Relaxed structures: SrTiO3

In SrTiO3 at 20 GPa, every Ti atom was replaced by Zr or Sn. Each began in the structure of SrTiO3, and the atoms and the lattice relaxed at 20 GPa within its symmetry.

SrZrO3 (Pm-3m), at 20 GPa, relaxed in PBEsol (VASP):
{"group": "Pm-3m", "cell": {"a": 4.0}, "sites": [["O", "3c", 0, 0.5, 0.5], ["Sr", "1a", 0, 0, 0], ["Zr", "1b", 0.5, 0.5, 0.5]]}
